Relaxed structures: Mn3FeGe4

In Mn3FeGe4 at 4 GPa, every Fe atom was replaced by Co or Ru. Each began in the structure of Mn3FeGe4, and the atoms and the lattice relaxed at 4 GPa within its symmetry.

Mn3CoGe4 (R3), at 4 GPa, spin-polarized, relaxed in PBE (VASP):
{"group": "R3", "cell": {"a": 6.634, "c": 8.119}, "sites": [["Co", "3a", 0, 0, 0.1362], ["Ge", "3a", 0, 0, 0.8464], ["Ge", "9b", 0.1068, 0.7121, 0.052], ["Mn", "9b", 0.0169, 0.2542, 0.6204]]}

Mn3RuGe4 (R3), at 4 GPa, spin-polarized, relaxed in PBE (VASP):
{"group": "R3", "cell": {"a": 6.747, "c": 8.255}, "sites": [["Ge", "3a", 0, 0, 0.8409], ["Ge", "9b", 0.108, 0.7072, 0.054], ["Mn", "9b", 0.0183, 0.2531, 0.6206], ["Ru", "3a", 0, 0, 0.1352]]}
